Orthorhombic Cs2PbSnIBr5 from first principles

Cs2PbSnIBr5 was derived from Cs2PbSnBr6 (P4/mmm; itself made from CsPbBr3 by substitution) by replacing 16.7% of the Br by I in an ordered pattern.

How was it computed?
Structure relaxed by PBEsol in the program GPAW. Also run on that structure: the hybrid HSE03 (VASP). Relaxed separately: the machine-learned potential SevenNet-l3i5.

Computing times, on virtual CPUs of a shared server
Method | k-points | One run
PBEsol (GPAW) | 5×5×3 | 4.5 min on 2 CPUs
HSE03 (VASP) | 3×3×1 | not given
SevenNet-l3i5 | n/a | under 1 s on 1 CPU
One run is the wall time to compute the 10-atom cell from scratch, at fixed geometry with those k-points, plus any analysis of its bands, orbitals and charges, which differs between methods.

A machine-learned potential finds that this structure, once disturbed, distorts and gains at least 21 meV per atom. Spin-orbit coupling is left out of the properties listed below, though the crystal holds I and Pb. The formation energy's elemental references include the Br2 molecule and the I2 molecule.

What does the calculation predict?
Method | Band gap (eV) | Formation energy (eV/atom) | Volume per atom (Å³) | Harmonic-mean electron mass (m_e)
PBEsol | 0.62 | −1.340 | 40.75 | 0.136
HSE03 | 1.06 | n/a | n/a | n/a
SevenNet-l3i5 | n/a | −1.305 | 43.68 | n/a

In PBEsol the gap is direct; the valence edge is mainly Br p and Sn s; the conduction edge is mainly Sn p. Local-orbital revPBE+D3(BJ) in the program SIESTA disagrees on the formation energy, giving −1.687 eV/atom.

What is known of its stability?
At 0 K, SevenNet-l3i5 finds it unstable, with imaginary vibration at the zone centre (down to 71i cm⁻¹).

Where are the atoms?
data_Cs2PbSnIBr5
_symmetry_space_group_name_H-M 'Pmmm'
_symmetry_Int_Tables_number 47
_cell_length_a 5.801
_cell_length_b 6.046
_cell_length_c 11.62
_cell_angle_alpha 90
_cell_angle_beta 90
_cell_angle_gamma 90
loop_
_atom_site_label
_atom_site_fract_x
_atom_site_fract_y
_atom_site_fract_z
I1 0.5 0 0.5
Br1 0.5 0.5 0.2456
Br2 0 0.5 0.5
Br3 0.5 0 0
Br4 0 0.5 0
Sn1 0.5 0.5 0
Cs1 0 0 0.238
Pb1 0.5 0.5 0.5